Relaxed structures: MgCdZn2S4

In MgCdZn2S4, every S atom was replaced by O, Se or Te. Each began in the structure of MgCdZn2S4, and the atoms and the lattice relaxed within its symmetry.

MgCdZn2O4 (P3m1), relaxed in PBE (VASP):
{"group": "P3m1", "cell": {"a": 3.354, "c": 11.013}, "sites": [["Cd", "1a", 0, 0, 0.0048], ["Mg", "1a", 0, 0, 0.4971], ["O", "1a", 0, 0, 0.2087], ["O", "1a", 0, 0, 0.6779], ["O", "1b", "1/3", "2/3", 0.4455], ["O", "1c", "2/3", "1/3", 0.9153], ["Zn", "1b", "1/3", "2/3", 0.2648], ["Zn", "1c", "2/3", "1/3", 0.736]]}

MgCdZn2Te4 (P3m1), relaxed in PBE (VASP):
{"group": "P3m1", "cell": {"a": 4.498, "c": 14.821}, "sites": [["Cd", "1a", 0, 0, 0.0026], ["Mg", "1a", 0, 0, 0.5004], ["Te", "1a", 0, 0, 0.1952], ["Te", "1a", 0, 0, 0.6908], ["Te", "1b", "1/3", "2/3", 0.4331], ["Te", "1c", "2/3", "1/3", 0.9286], ["Zn", "1b", "1/3", "2/3", 0.2518], ["Zn", "1c", "2/3", "1/3", 0.7476]]}

MgCdZn2Se4 (P3m1), held on the lattice of MgCdZn2S4, relaxed in PBE (VASP):
{"group": "P3m1", "cell": {"a": 3.977, "c": 13.062}, "sites": [["Cd", "1a", 0, 0, 0.0053], ["Mg", "1a", 0, 0, 0.4998], ["Se", "1a", 0, 0, 0.1997], ["Se", "1a", 0, 0, 0.6882], ["Se", "1b", "1/3", "2/3", 0.4363], ["Se", "1c", "2/3", "1/3", 0.9239], ["Zn", "1b", "1/3", "2/3", 0.2542], ["Zn", "1c", "2/3", "1/3", 0.7424]]}
